Relaxed structures: ZrCoCu2

One point defect at a time was put into ZrCoCu2: Co-on-Cu antisite; B interstitial. The perfect cell has 36 atoms. Its lattice was held, and the atoms relaxed.

ZrCoCu2 (I4/mmm), relaxed in r2SCAN:
{"group": "I4/mmm", "cell": {"a": 3.598, "c": 8.305}, "sites": [["Co", "2b", 0, 0, 0.5], ["Cu", "4d", 0, 0.5, 0.25], ["Zr", "2a", 0, 0, 0]]}

A neutral Co-on-Cu antisite in ZrCoCu2 (I4/mmm), 36-atom cell, relaxed in r2SCAN:
{"group": "I-4m2", "cell": {"a": 10.794, "c": 8.305}, "sites": [["Co", "2a", 0, 0, 0], ["Co", "2d", 0, 0.5, 0.75], ["Co", "8g", 0.1665, 0.1665, 0.5], ["Co", "8i", 0, 0.3316, 0.9975], ["Cu", "2c", 0, 0.5, 0.25], ["Cu", "8h", 0.1655, 0.3345, 0.25], ["Cu", "8h", 0.1678, 0.3322, 0.75], ["Cu", "8i", 0, 0.1656, 0.7498], ["Cu", "8i", 0, 0.1683, 0.2517], ["Zr", "2b", 0, 0, 0.5], ["Zr", "8g", 0.1667, 0.1667, 0], ["Zr", "8i", 0, 0.3367, 0.506]]}

A neutral Co-on-Cu antisite in ZrCoCu2 (I4/mmm), 36-atom cell, relaxed in PBEsol:
{"group": "I-4m2", "cell": {"a": 10.742, "c": 8.241}, "sites": [["Co", "2a", 0, 0, 0], ["Co", "2d", 0, 0.5, 0.75], ["Co", "8g", 0.1665, 0.1665, 0.5], ["Co", "8i", 0, 0.3315, 0.9982], ["Cu", "2c", 0, 0.5, 0.25], ["Cu", "8h", 0.1656, 0.3344, 0.25], ["Cu", "8h", 0.1678, 0.3322, 0.75], ["Cu", "8i", 0, 0.1658, 0.7498], ["Cu", "8i", 0, 0.1682, 0.2518], ["Zr", "2b", 0, 0, 0.5], ["Zr", "8g", 0.1667, 0.1667, 0], ["Zr", "8i", 0, 0.3369, 0.5058]]}

A neutral B interstitial in ZrCoCu2 (I4/mmm), 36-atom cell, relaxed in r2SCAN:
{"group": "I4mm", "cell": {"a": 10.794, "c": 8.305}, "sites": [["B", "2a", 0, 0, 0.9841], ["Co", "2a", 0, 0, 0.7597], ["Co", "8c", 0.1699, 0.1699, 0.337], ["Co", "8d", 0, 0.3315, 0.836], ["Cu", "4b", 0, 0.5, 0.0881], ["Cu", "8d", 0, 0.1734, 0.5753], ["Cu", "8d", 0, 0.1753, 0.0982], ["Cu", "16e", 0.1669, 0.3326, 0.5882], ["Zr", "2a", 0, 0, 0.3339], ["Zr", "8c", 0.1615, 0.1615, 0.8383], ["Zr", "8d", 0, 0.338, 0.3385]]}

A neutral B interstitial in ZrCoCu2 (I4/mmm), 36-atom cell, relaxed in PBEsol:
{"group": "I4mm", "cell": {"a": 10.742, "c": 8.241}, "sites": [["B", "2a", 0, 0, 0.9867], ["Co", "2a", 0, 0, 0.7598], ["Co", "8c", 0.17, 0.17, 0.337], ["Co", "8d", 0, 0.3316, 0.8363], ["Cu", "4b", 0, 0.5, 0.0882], ["Cu", "8d", 0, 0.1732, 0.5749], ["Cu", "8d", 0, 0.1758, 0.0978], ["Cu", "16e", 0.1667, 0.3323, 0.5883], ["Zr", "2a", 0, 0, 0.333], ["Zr", "8c", 0.1612, 0.1612, 0.8383], ["Zr", "8d", 0, 0.338, 0.3384]]}
